Relaxed structures: HgP2

In HgP2, one P atom in 24 (site 2 of 2) was replaced by As, Sb or Te. All runs used one cell of 36 atoms, in which the atoms and the lattice relaxed.

HgP2 (Cm), relaxed in r2SCAN+D3(BJ):
{"group": "Cm", "cell": {"a": 5.644, "b": 3.26, "c": 7.618, "beta": 104.27}, "sites": [["Hg", "2a", 0.4976, 0.5, 0.995], ["P", "2a", 0.0235, 0.5, 0.5695], ["P", "2a", 0.3015, 0.5, 0.4033]]}

HgP2 (Cm), relaxed in rVV10:
{"group": "Cm", "cell": {"a": 5.761, "b": 3.327, "c": 7.745, "beta": 104.35}, "sites": [["Hg", "2a", 0.4976, 0.5, 0.9936], ["P", "2a", 0.0234, 0.5, 0.5698], ["P", "2a", 0.3016, 0.5, 0.4044]]}

As substituting for P (site 2 of 2) in HgP2 (Cm), 1 in 24, relaxed in r2SCAN+D3(BJ):
36
Lattice="-9.8147 0 0 -4.9073 4.7186 -7.3837 4.9073 -6.6091 -7.3856" pbc="T T T"
P -3.272 -3.769 -11.804
P -8.179 -0.898 -11.793
P -4.912 -0.947 -11.794
P -1.631 -0.947 -11.794
P -4.898 -2.842 -10.577
P -1.645 -2.842 -10.577
P -9.82 0.022 -10.574
P -6.538 0.022 -10.574
P -3.272 -0.013 -10.568
As -8.179 -2.834 -10.432
Hg -6.527 -3.792 -7.396
Hg -3.272 -3.774 -7.42
Hg -0.017 -3.792 -7.396
Hg -8.179 -0.925 -7.402
Hg -4.911 -0.949 -7.433
Hg -1.632 -0.949 -7.433
Hg -9.816 1.892 -7.424
Hg -6.541 1.892 -7.424
Hg -3.272 1.873 -7.423
P -4.918 -2.815 -4.409
P -1.625 -2.815 -4.409
P 1.636 -2.843 -4.403
P -9.803 -0.011 -4.411
P -6.554 -0.011 -4.411
P -3.272 0.004 -4.414
P -11.417 2.81 -4.412
P -4.941 2.81 -4.412
P -6.553 -1.887 -3.18
P -3.272 -1.881 -3.189
P 0.01 -1.887 -3.18
P -4.921 0.93 -3.194
P -1.622 0.93 -3.194
P -8.179 0.953 -3.191
Hg -9.806 -0.009 -0.04
Hg -6.551 -0.009 -0.04
Hg -3.272 0.001 -0.049

As substituting for P (site 2 of 2) in HgP2 (Cm), 1 in 24, relaxed in rVV10:
36
Lattice="-10.0196 0 0 -5.0098 4.8204 -7.5044 5.0098 -6.7453 -7.5022" pbc="T T T"
P -3.34 -3.846 -11.983
P -5.014 -0.964 -11.976
P -1.665 -0.964 -11.976
P -8.35 -0.906 -11.974
P -4.999 -2.897 -10.744
P -1.681 -2.897 -10.744
P -10.025 0.028 -10.742
P -6.675 0.028 -10.742
P -3.34 -0.009 -10.738
As -8.35 -2.889 -10.59
Hg -3.34 -3.853 -7.552
Hg -5.012 -0.966 -7.562
Hg -1.668 -0.966 -7.562
Hg -10.021 1.932 -7.558
Hg -6.679 1.932 -7.558
Hg -6.665 -3.868 -7.527
Hg -0.015 -3.868 -7.527
Hg -8.35 -0.945 -7.533
Hg -3.34 1.919 -7.55
P -5.022 -2.872 -4.472
P -1.658 -2.872 -4.472
P 1.67 -2.901 -4.466
P -10.007 -0.011 -4.474
P -6.692 -0.011 -4.474
P -3.34 0.006 -4.478
P -11.65 2.867 -4.476
P -5.05 2.867 -4.476
P -6.691 -1.925 -3.229
P -3.34 -1.918 -3.238
P 0.011 -1.925 -3.229
P -8.35 0.972 -3.239
P -5.026 0.95 -3.243
P -1.654 0.95 -3.243
Hg -3.34 -0.001 -0.059
Hg -10.013 -0.008 -0.046
Hg -6.687 -0.008 -0.046

As substituting for P (site 2 of 2) in HgP2 (Cm), 1 in 24, relaxed in HSE06+D3(BJ):
36
Lattice="-9.6642 0 0 -4.8321 4.6495 -7.137 4.8321 -6.5189 -7.1431" pbc="T T T"
P -8.053 -0.889 -11.432
P -4.837 -0.937 -11.428
P -1.606 -0.937 -11.428
P -4.824 -2.806 -10.213
P -1.619 -2.806 -10.213
P -9.669 0.018 -10.208
P -6.438 0.018 -10.208
P -3.221 -0.017 -10.201
As -8.053 -2.798 -10.066
Hg -3.221 -3.725 -7.162
Hg -4.838 -0.942 -7.176
Hg -1.604 -0.942 -7.176
Hg -3.221 1.837 -7.165
Hg -9.665 1.861 -7.164
Hg -6.442 1.861 -7.164
Hg -6.425 -3.745 -7.14
Hg -0.018 -3.745 -7.14
Hg -8.053 -0.916 -7.144
P -4.843 -2.774 -4.29
P -1.599 -2.774 -4.29
P 1.611 -2.804 -4.283
P -9.652 -0.011 -4.292
P -6.455 -0.011 -4.292
P -3.221 0.003 -4.294
P -11.244 2.771 -4.296
P -8.053 2.802 -4.301
P -4.863 2.771 -4.296
P -6.454 -1.86 -3.057
P -3.221 -1.856 -3.067
P 0.011 -1.86 -3.057
P -8.053 0.943 -3.071
P -4.845 0.917 -3.074
P -1.597 0.917 -3.074
Hg -9.655 -0.012 -0.029
Hg -6.452 -0.012 -0.029
Hg -3.221 0.003 -0.037

Sb substituting for P (site 2 of 2) in HgP2 (Cm), 1 in 24, relaxed in r2SCAN+D3(BJ):
36
Lattice="-9.8661 0 0 -4.933 4.7445 -7.4027 4.933 -6.6413 -7.4019" pbc="T T T"
P -3.289 -3.774 -11.86
P -4.944 -0.954 -11.824
P -1.633 -0.954 -11.824
P -8.222 -0.846 -11.824
P -4.912 -2.87 -10.631
P -1.665 -2.87 -10.631
P -3.289 -0.028 -10.602
P -9.876 0.054 -10.616
P -6.568 0.054 -10.616
Sb -8.222 -2.849 -10.217
Hg -4.952 -0.958 -7.463
Hg -1.625 -0.958 -7.463
Hg -3.289 1.845 -7.451
Hg -9.876 1.936 -7.45
Hg -6.567 1.936 -7.45
Hg -6.505 -3.848 -7.363
Hg -3.289 -3.776 -7.44
Hg -0.073 -3.848 -7.363
Hg -8.222 -0.84 -7.373
P 1.644 -2.875 -4.408
P -4.959 -2.808 -4.423
P -1.618 -2.808 -4.423
P -9.84 -0.028 -4.434
P -6.603 -0.028 -4.434
P -3.289 0.005 -4.435
P -11.444 2.797 -4.437
P -5 2.797 -4.437
P -6.602 -1.894 -3.193
P -3.289 -1.883 -3.211
P 0.025 -1.894 -3.193
P -4.967 0.916 -3.228
P -1.61 0.916 -3.228
P -8.222 0.972 -3.228
Hg -3.289 0.02 -0.065
Hg -9.834 -0.029 -0.047
Hg -6.609 -0.029 -0.047

Sb substituting for P (site 2 of 2) in HgP2 (Cm), 1 in 24, relaxed in rVV10:
36
Lattice="-10.0698 0 0 -5.0349 4.8437 -7.5267 5.0349 -6.7776 -7.5244" pbc="T T T"
P -3.357 -3.855 -12.044
P -5.044 -0.971 -12.016
P -1.669 -0.971 -12.016
P -8.391 -0.849 -12.022
P -5.012 -2.928 -10.807
P -1.701 -2.928 -10.807
P -3.357 -0.027 -10.775
P -10.079 0.058 -10.794
P -6.704 0.058 -10.794
Sb -8.391 -2.906 -10.409
Hg -3.357 -3.859 -7.59
Hg -5.045 -0.973 -7.6
Hg -1.668 -0.973 -7.6
Hg -3.357 1.905 -7.575
Hg -10.075 1.961 -7.597
Hg -6.708 1.961 -7.597
Hg -6.657 -3.911 -7.481
Hg -0.056 -3.911 -7.481
Hg -8.391 -0.886 -7.494
P -5.062 -2.864 -4.486
P -1.651 -2.864 -4.486
P 1.678 -2.932 -4.468
P -10.043 -0.03 -4.495
P -6.739 -0.03 -4.495
P -3.357 0.006 -4.501
P -11.668 2.849 -4.51
P -5.115 2.849 -4.51
P -3.357 -1.918 -3.26
P -5.071 0.937 -3.279
P -1.642 0.937 -3.279
P -8.391 0.987 -3.274
P -6.736 -1.933 -3.239
P 0.023 -1.933 -3.239
Hg -10.048 -0.02 -0.052
Hg -6.735 -0.02 -0.052
Hg -3.357 0.011 -0.078

Sb substituting for P (site 2 of 2) in HgP2 (Cm), 1 in 24, relaxed in HSE06+D3(BJ):
36
Lattice="-9.7139 0 0 -4.857 4.6749 -7.154 4.857 -6.5496 -7.1571" pbc="T T T"
P -4.87 -0.941 -11.454
P -1.606 -0.941 -11.454
P -8.095 -0.837 -11.469
P -4.842 -2.833 -10.267
P -1.634 -2.833 -10.267
P -9.72 0.048 -10.248
P -6.47 0.048 -10.248
P -3.238 -0.034 -10.23
Sb -8.095 -2.81 -9.855
Hg -3.238 -3.727 -7.18
Hg -4.888 -0.96 -7.208
Hg -1.588 -0.96 -7.208
Hg -3.238 1.789 -7.189
Hg -9.725 1.909 -7.182
Hg -6.465 1.909 -7.182
Hg -14.533 4.636 -7.194
Hg -11.371 4.636 -7.194
Hg -6.398 -3.806 -7.105
Hg -0.078 -3.806 -7.105
Hg -8.095 -0.816 -7.119
P -4.883 -2.764 -4.295
P -1.593 -2.764 -4.295
P 1.619 -2.835 -4.282
P -9.686 -0.026 -4.306
P -6.504 -0.026 -4.306
P -3.238 0.003 -4.31
P -11.272 2.758 -4.33
P -8.095 2.832 -4.34
P -4.918 2.758 -4.33
P -6.502 -1.865 -3.063
P -3.238 -1.857 -3.081
P 0.026 -1.865 -3.063
P -4.887 0.909 -3.108
P -1.589 0.909 -3.108
P -8.095 0.97 -3.103
Hg -3.238 0.029 -0.059

Te substituting for P (site 2 of 2) in HgP2 (Cm), 1 in 24, relaxed in r2SCAN+D3(BJ):
36
Lattice="-9.8538 0 0 -4.9269 4.7174 -7.3222 4.9269 -6.6609 -7.3601" pbc="T T T"
P -3.285 -3.817 -11.772
P -8.211 -0.837 -11.834
P -4.934 -0.988 -11.739
P -1.635 -0.988 -11.739
P -9.839 -0.002 -10.563
P -6.583 -0.002 -10.563
P -4.893 -2.892 -10.526
P -1.676 -2.892 -10.526
P -3.285 -0.048 -10.523
Te -8.211 -2.967 -10.002
Hg -4.943 -0.954 -7.425
Hg -1.626 -0.954 -7.425
Hg -3.285 1.853 -7.388
Hg -6.464 -3.905 -7.297
Hg -0.105 -3.905 -7.297
Hg -3.285 -3.764 -7.328
Hg -8.211 -0.861 -7.334
Hg -9.876 1.908 -7.329
Hg -6.547 1.908 -7.329
P 1.642 -2.868 -4.404
P -4.951 -2.822 -4.415
P -1.618 -2.822 -4.415
P -9.824 -0.032 -4.409
P -6.599 -0.032 -4.409
P -3.285 -0.001 -4.388
P -11.438 2.798 -4.35
P -4.985 2.798 -4.35
P -6.594 -1.905 -3.18
P -3.285 -1.908 -3.197
P 0.024 -1.905 -3.18
P -4.963 0.894 -3.176
P -1.606 0.894 -3.176
P -8.211 0.951 -3.195
Hg -9.817 -0.031 -0.077
Hg -6.606 -0.031 -0.077
Hg -3.285 -0.009 -0.075

Te substituting for P (site 2 of 2) in HgP2 (Cm), 1 in 24, relaxed in rVV10:
36
Lattice="-10.0968 0 0 -5.0484 4.8066 -7.4466 5.0484 -6.7814 -7.4816" pbc="T T T"
P -8.414 -0.871 -11.963
P -5.057 -1.008 -11.927
P -1.674 -1.008 -11.927
P -5.019 -2.957 -10.709
P -1.712 -2.957 -10.709
P -3.366 -0.065 -10.694
P -10.102 0.002 -10.709
P -6.726 0.002 -10.709
Te -8.414 -2.98 -10.285
Hg -3.366 -3.828 -7.49
Hg -5.063 -0.958 -7.547
Hg -1.668 -0.958 -7.547
Hg -8.414 -0.891 -7.468
Hg -3.366 1.91 -7.514
Hg -10.107 1.951 -7.474
Hg -6.721 1.951 -7.474
Hg -6.664 -3.916 -7.433
Hg -0.067 -3.916 -7.433
P -5.069 -2.879 -4.47
P -1.662 -2.879 -4.47
P 1.683 -2.933 -4.457
P -10.064 -0.045 -4.458
P -6.764 -0.045 -4.458
P -3.366 -0.012 -4.466
P -11.671 2.821 -4.466
P -5.157 2.821 -4.466
P -8.414 2.881 -4.471
P -6.754 -1.959 -3.219
P 0.023 -1.959 -3.219
P -3.366 -1.944 -3.241
P -5.079 0.905 -3.237
P -1.652 0.905 -3.237
P -8.414 0.954 -3.227
Hg -10.071 0.007 -0.073
Hg -6.757 0.007 -0.073
Hg -3.366 0.013 -0.069

Te substituting for P (site 2 of 2) in HgP2 (Cm), 1 in 24, relaxed in HSE06+D3(BJ):
36
Lattice="-9.6872 0 0 -4.8436 4.6261 -7.0677 4.8436 -6.5577 -7.1208" pbc="T T T"
P -4.854 -0.986 -11.363
P -1.604 -0.986 -11.363
P -8.073 -0.881 -11.408
P -4.832 -2.873 -10.176
P -1.626 -2.873 -10.176
P -9.688 -0.018 -10.154
P -6.457 -0.018 -10.154
P -3.229 -0.079 -10.135
Te -8.073 -2.871 -9.734
Hg -4.847 -0.981 -7.167
Hg -1.611 -0.981 -7.167
Hg -3.229 -3.763 -7.071
Hg -8.073 -0.841 -7.078
Hg -3.229 1.794 -7.126
Hg -9.706 1.863 -7.05
Hg -6.439 1.863 -7.05
Hg -6.385 -3.801 -7.042
Hg -0.073 -3.801 -7.042
P -4.863 -2.775 -4.277
P -1.595 -2.775 -4.277
P 1.615 -2.829 -4.26
P -9.661 -0.043 -4.276
P -6.484 -0.043 -4.276
P -3.229 -0.014 -4.276
P -11.222 2.733 -4.315
P -4.923 2.733 -4.315
P -8.073 2.795 -4.296
P -3.229 -1.874 -3.053
P -8.073 0.937 -3.068
P -4.868 0.895 -3.072
P -1.59 0.895 -3.072
P -6.478 -1.884 -3.03
P 0.019 -1.884 -3.03
Hg -9.666 -0.023 -0.063
Hg -6.479 -0.023 -0.063
Hg -3.229 0.018 -0.064
